Zn2GaMg (C2/m)

Zn2GaMg was modelled from Zn2GaAl (C2/m) by replacing Al by Mg.

Method
r2SCAN: meta-GGA DFT (our DFT code), gave the structure
HSE06: hybrid DFT (our DFT code), relaxed for itself
PBEsol: plane-wave DFT (our DFT code), relaxed for itself
MACE-MPA-0: machine-learned potential, relaxed for itself

Computing times, on virtual CPUs of a shared AMD EPYC server
Method | k-points | One run
r2SCAN (our DFT code) | 13×13×7 | 84 s on 1 CPU
r2SCAN (VASP) | 13×13×7 | not given
PBEsol (our DFT code) | 13×13×7 | 56 s on 1 CPU
r2SCAN-L (VASP) | 13×13×7 | not given
r2SCAN+D4 (our DFT code) | 13×13×7 | 65 s on 1 CPU
HSE06 (our DFT code) | 12×12×7 | 56 s on 6 CPUs
MACE-MPA-0 | n/a | under 1 s on 1 CPU
One run is the wall time to compute the 4-atom cell from scratch, at fixed geometry with those k-points, plus any analysis of its bands, orbitals and charges, which differs between methods.

HSE06 tends to make a metal's bands too wide and its moments too large, so a GGA is often nearer to measurement. The density of states is a broadened average over interpolated bands, and can be 20% or more from the value at the Fermi level itself.

Properties
Formation energy (eV/atom): r2SCAN gives 0.005, HSE06 gives −0.017, PBEsol gives −0.016, MACE-MPA-0 gives −0.037
Volume per atom (Å³): r2SCAN gives 16.54, HSE06 gives 17.23, PBEsol gives 16.41, MACE-MPA-0 gives 17.51
Bulk modulus (GPa): PBEsol gives 62, MACE-MPA-0 gives 53
Density of states within 0.4 eV of E_F (states/eV per atom): r2SCAN gives 0.30, HSE06 gives 0.28, PBEsol gives 0.32
Shear modulus (GPa): PBEsol gives 16, MACE-MPA-0 gives 10
Debye temperature from elasticity (K): PBEsol gives 222, MACE-MPA-0 gives 180

It has no band gap in r2SCAN, and the states at the Fermi level are mainly Ga p, Zn p and Zn s. It has none in HSE06 either.

Stability
At 0 K, PBEsol finds no imaginary vibration at the zone centre, though MACE-MPA-0 finds it unstable, with imaginary vibration in a supercell of 32 atoms (down to 31i cm⁻¹).

Structure
The crystal is monoclinic (C2/m). Its primitive cell in POSCAR format:
Zn2GaMg
1.0
-4.8149 0.1146 0.0102
-3.9573 -2.7453 0.0102
0.7474 0.2241 4.837
Mg Zn Ga
1 2 1
Direct
0.5 0.5 0.5
0.2511 0.2511 0.7536
0.7489 0.7489 0.2464
0 0 0